Relaxed structures: HfTiSe4

One point defect at a time was put into HfTiSe4: Ti vacancy; Hf vacancy; H interstitial. The perfect cell has 24 atoms. Its lattice was held, and the atoms relaxed.

A neutral Ti vacancy in HfTiSe4 (P-3m1), 24-atom cell, relaxed in r2SCAN+D3(BJ) (VASP):
{"group": "P-3m1", "cell": {"a": 7.306, "c": 12.221}, "sites": [["Hf", "1b", 0, 0, 0.5], ["Hf", "3f", 0, 0.5, 0.5], ["Se", "2d", "1/3", "2/3", 0.1228], ["Se", "2d", "1/3", "2/3", 0.631], ["Se", "6i", 0.1667, 0.3334, 0.3695], ["Se", "6i", 0.1726, 0.3452, 0.8847], ["Ti", "3e", 0, 0.5, 0]]}

A neutral Hf vacancy in HfTiSe4 (P-3m1), 24-atom cell, relaxed in r2SCAN+D3(BJ) (VASP):
{"group": "P-3m1", "cell": {"a": 7.306, "c": 12.221}, "sites": [["Hf", "3f", 0, 0.5, 0.5], ["Se", "2d", "1/3", "2/3", 0.1214], ["Se", "2d", "1/3", "2/3", 0.6319], ["Se", "6i", 0.1667, 0.3334, 0.8794], ["Se", "6i", 0.1686, 0.3372, 0.3716], ["Ti", "1a", 0, 0, 0], ["Ti", "3e", 0, 0.5, 0]]}

A neutral H interstitial in HfTiSe4 (P-3m1), 24-atom cell, relaxed in r2SCAN+D3(BJ) (VASP):
25
Lattice="3.6528 -6.3269 0 3.6528 6.3269 0 0 0 12.2209" pbc="T T T"
Ti 3.839 0.023 0.036
Ti 7.266 0.023 0.036
Ti 5.552 2.99 0.038
Se 1.899 -1.096 1.409
Se 3.726 -4.26 1.533
Se 5.552 -1.096 1.533
Se 3.726 2.067 1.533
H 1.899 -1.096 2.883
Se 3.733 -2.156 4.613
Se 1.899 1.02 4.613
Se 5.552 1.012 4.611
Se 3.719 4.171 4.613
Hf 1.899 -3.208 6.208
Hf 0.071 -0.041 6.209
Hf 3.728 -0.041 6.209
Hf 1.899 3.121 6.217
Se 3.727 -4.26 7.799
Se 1.899 -1.097 7.795
Se 5.552 -1.099 7.799
Se 3.724 2.067 7.799
Se 5.552 1.013 10.698
Se 3.706 -2.139 10.824
Se 1.899 0.99 10.824
Se 3.746 4.188 10.824
Ti 1.899 3.122 12.205

A neutral H interstitial in HfTiSe4 (P-3m1), 24-atom cell, relaxed in PBE+D3(BJ) (GPAW):
25
Lattice="3.6074 -6.2481 0 3.6074 6.2481 0 0 0 11.8896" pbc="T T T"
Ti 3.787 0.02 0.029
Ti 7.18 0.02 0.029
Ti 5.483 2.959 0.028
Se 1.876 -1.083 1.412
Se 3.681 -4.206 1.557
Se 5.483 -1.085 1.557
Se 3.678 2.043 1.557
H 1.876 -1.088 2.908
Se 3.692 -2.132 4.4
Se 1.876 1.015 4.4
Se 5.483 1 4.393
Se 3.667 4.117 4.4
Hf 1.876 -3.167 6.032
Hf 0.071 -0.041 6.032
Hf 3.681 -0.041 6.032
Hf 1.876 3.083 6.053
Se 3.679 -4.207 7.67
Se 1.876 -1.083 7.662
Se 5.483 -1.082 7.67
Se 3.68 2.041 7.67
Se 5.483 1 10.342
Se 3.659 -2.112 10.459
Se 1.876 0.976 10.46
Se 3.7 4.136 10.459
Ti 1.876 3.082 11.885
